Relaxed structures: WHfS2Te2

In WHfS2Te2, one Te atom in 8 (next to 3 W) was replaced by Sb or Bi. All runs used one cell of 24 atoms, in which the atoms and the lattice relaxed.

Sb substituting for Te (next to 3 W) in WHfS2Te2 (P3m1), 1 in 8, relaxed in rVV10:
{"group": "P3m1", "cell": {"a": 7.093, "c": 13.357}, "sites": [["Hf", "1a", 0, 0, 0.7654], ["Hf", "3d", 0.0004, 0.5002, 0.7664], ["S", "1a", 0, 0, 0.3662], ["S", "1c", "2/3", "1/3", 0.8775], ["S", "3d", 0.1665, 0.3331, 0.8771], ["S", "3d", 0.5012, 0.0024, 0.3663], ["Sb", "1a", 0, 0, 0.1158], ["Te", "1c", "2/3", "1/3", 0.6084], ["Te", "3d", 0.0012, 0.5006, 0.1209], ["Te", "3d", 0.1668, 0.3336, 0.6081], ["W", "1c", "2/3", "1/3", 0.2615], ["W", "3d", 0.1664, 0.3327, 0.263]]}

Bi substituting for Te (next to 3 W) in WHfS2Te2 (P3m1), 1 in 8, relaxed in rVV10:
{"group": "P3m1", "cell": {"a": 7.111, "c": 13.354}, "sites": [["Bi", "1a", 0, 0, 0.1076], ["Hf", "1a", 0, 0, 0.7644], ["Hf", "3d", 0.0002, 0.5001, 0.7662], ["S", "1a", 0, 0, 0.3643], ["S", "1c", "2/3", "1/3", 0.8773], ["S", "3d", 0.1665, 0.3329, 0.8766], ["S", "3d", 0.5011, 0.0023, 0.3674], ["Te", "1c", "2/3", "1/3", 0.6088], ["Te", "3d", 0.0013, 0.5006, 0.1221], ["Te", "3d", 0.1669, 0.3338, 0.6083], ["W", "1c", "2/3", "1/3", 0.2625], ["W", "3d", 0.1677, 0.3354, 0.2644]]}
